Computed properties of KCd2InSe4 (I-42m)

KCd2InSe4 was built from KHg2InSe4 (I222) by replacing Hg by Cd.

Our DFT code relaxed the cell in r2SCAN, with our DFT code's soft PAW datasets, plane waves to 500 eV, Gaussian smearing of 0.02 eV. That geometry also served for G0W0@HSE06 (VASP). A copy was also relaxed with PBEsol (our DFT code).

Computing times, on virtual CPUs of a shared Intel Xeon server
Method | k-points | One run
r2SCAN (our DFT code) | 5×5×5 | 2.1 min on 1 CPU
PBEsol (our DFT code) | 5×5×5 | 79 s on 1 CPU
r2SCAN+D3(BJ)-ATM (our DFT code) | 5×5×5 | 66 s on 1 CPU
HSE06 (our DFT code) | 3×3×3 | 94 s on 2 CPUs
sX-LDA (VASP) | 3×3×3 | not given
G0W0@HSE06 (VASP) | 2×2×2 | not given
evGW0@r2SCAN (VASP) | 2×2×2 | not given
One run is the wall time to compute the 8-atom cell from scratch, at fixed geometry with those k-points, plus any analysis of its bands, orbitals and charges, which differs between methods. Semilocal runs correct the energies, forces and stresses of HSE06 (our DFT code) and sX-LDA (VASP) for a coarse k-mesh, and a single run's time leaves them out.

The cell's proportions changed by 51% as it relaxed. The G0W0@HSE06 gap is rough, as its basis and k-mesh aren't fully converged.

The crystal is tetragonal (I-42m). Its primitive cell in fractional coordinates:
a, b, c = 7.115, 7.115, 7.115 Å; α, β, γ = 121.99°, 121.99°, 86.58°
K 0 0 0
Se 0.5742 0.5742 0.4332
Se 0.141 0.141 0.5668
Se 0.4258 0.859 0
Se 0.859 0.4258 0
In 0.5 0.5 0
Cd 0.75 0.25 0.5
Cd 0.25 0.75 0.5

Property | r2SCAN | G0W0@HSE06 | PBEsol
Band gap (eV) | 1.07 | 1.89 | 0.72
Formation energy (eV/atom) | −0.854 | n/a | −0.643
Volume per atom (Å³) | 30.82 | n/a | 30.70
Bulk modulus (GPa) | n/a | n/a | 31
Harmonic-mean electron mass (m_e) | 0.139 | n/a | 0.113
Harmonic-mean hole mass (m_e) | 0.47 | n/a | 0.36

In r2SCAN the gap is direct; the valence edge is mainly Se p; the conduction edge is mainly Cd s and Se s. The self-consistent evGW0@r2SCAN in the program VASP gives a band gap of 1.74 eV. SOGGA11 in the program VASP has no result, as it relaxes the crystal to another structure. Local-orbital PBEsol+D3 in the program SIESTA has no result, as it relaxes the crystal to another structure.

At 0 K, r2SCAN finds no imaginary vibration at the zone centre.